Relaxed structures: Ag2In2SeTe3

Biaxial strain was applied to Ag2In2SeTe3 in the (001) plane. Positive strain is tensile. Indices refer to the conventional cell of the ordered crystal (C2). On the tetragonal axes of the simpler crystal in which Se and Te aren't told apart, (001) is of the type {101}. The atoms and the rest of the lattice relaxed, so that the only stress is the imposed one.

Ag2In2SeTe3 (C2), -2.4% biaxial strain in the (001) plane, relaxed in PBEsol (GPAW):
{"group": "C2", "cell": {"a": 13.627, "b": 6.187, "c": 6.486, "beta": 116.09}, "sites": [["Ag", "4c", 0.1205, 0.1412, 0.3593], ["In", "4c", 0.121, 0.6164, 0.8779], ["Se", "2a", 0, 0.3697, 0], ["Te", "2b", 0, 0.8791, 0.5], ["Te", "4c", 0.2488, 0.8679, 0.2577]]}

Ag2In2SeTe3 (C2), -1.2% biaxial strain in the (001) plane, relaxed in PBEsol (GPAW):
{"group": "C2", "cell": {"a": 13.794, "b": 6.264, "c": 6.402, "beta": 116.24}, "sites": [["Ag", "4c", 0.1199, 0.1385, 0.3596], ["In", "4c", 0.1216, 0.6153, 0.8798], ["Se", "2a", 0, 0.3721, 0], ["Te", "2b", 0, 0.8786, 0.5], ["Te", "4c", 0.2491, 0.8709, 0.2591]]}

Ag2In2SeTe3 (C2), +1.2% biaxial strain in the (001) plane, relaxed in PBEsol (GPAW):
{"group": "C2", "cell": {"a": 14.065, "b": 6.416, "c": 6.23, "beta": 115.96}, "sites": [["Ag", "4c", 0.119, 0.8672, 0.8793], ["In", "4c", 0.1225, 0.3861, 0.3622], ["Se", "2a", 0, 0.623, 0], ["Te", "2b", 0, 0.1208, 0.5], ["Te", "4c", 0.2499, 0.6248, 0.7619]]}

Ag2In2SeTe3 (C2), +2.4% biaxial strain in the (001) plane, relaxed in PBEsol (GPAW):
{"group": "C2", "cell": {"a": 14.084, "b": 6.492, "c": 6.136, "beta": 114.72}, "sites": [["Ag", "4c", 0.1186, 0.8698, 0.8797], ["In", "4c", 0.1228, 0.3865, 0.3619], ["Se", "2a", 0, 0.6205, 0], ["Te", "2b", 0, 0.1201, 0.5], ["Te", "4c", 0.2493, 0.6233, 0.7627]]}

Ag2In2SeTe3 (C2), +2.4% biaxial strain in the (001) plane, other dimensions held, relaxed in PBEsol (GPAW):
{"group": "C2", "cell": {"a": 14.185, "b": 6.492, "c": 6.346, "beta": 116.01}, "sites": [["Ag", "4c", 0.1199, 0.868, 0.8793], ["In", "4c", 0.122, 0.3862, 0.3614], ["Se", "2a", 0, 0.6223, 0], ["Te", "2b", 0, 0.121, 0.5], ["Te", "4c", 0.2497, 0.6241, 0.7596]]}
